Computed properties of SnTi4C3Ge2 (P3m1)

SnTi4C3Ge2 was modelled from SnSi4C3Ge2 (P3m1; itself made from SiC by substitution) by replacing Si by Ti.

We optimised the atoms and lattice with plane-wave PBEsol in GPAW, keeping the symmetry. We then ran r2SCAN (VASP) on the result. For comparison we relaxed it with the machine-learned potential PET-MAD-S 1.6.

Computing times, on virtual CPUs of a shared server
Method | k-points | One run
PBEsol (GPAW) | 10×10×2 | 2.4 min on 4 CPUs
r2SCAN (VASP) | 10×10×2 | not given
PET-MAD-S 1.6 | n/a | under 1 s on 1 CPU
One run is the wall time to compute the 10-atom cell from scratch, at fixed geometry with those k-points, plus any analysis of its bands, orbitals and charges, which differs between methods.

The cell's proportions changed by 23% as it relaxed. A machine-learned potential finds that this structure, once disturbed, distorts and gains at least 336 meV per atom. The density of states is a broadened average over interpolated bands, and can be 20% or more from the value at the Fermi level itself. The formation energy's elemental references include diamond-cubic C.

Property | Method and value
Formation energy (eV/atom) | PBEsol gives 0.107, PET-MAD-S 1.6 gives 0.031
Volume per atom (Å³) | PBEsol gives 16.24, PET-MAD-S 1.6 gives 16.82
Density of states at E_F (states/eV per atom) | PBEsol gives 0.54, r2SCAN gives 0.46

It has no band gap in PBEsol, and the states at the Fermi level are mainly Ti d.

At 0 K, PET-MAD-S 1.6 finds it unstable against strain. In PBEsol it is unstable against its elements.

The crystal is trigonal, P3m1 (No. 156), with a = 3.295 Å, c = 17.272 Å. Its sites are C 1a (0, 0, 0.8490), 1b (1/3, 2/3, 0.4357), 1a (0, 0, 0.2796); Ti 1b (1/3, 2/3, 0.5469), 1a (0, 0, 0.9615), 1c (2/3, 1/3, 0.8145), 1a (0, 0, 0.3967); Ge 1b (1/3, 2/3, 0.0741), 1c (2/3, 1/3, 0.6633); Sn 1b (1/3, 2/3, 0.2287).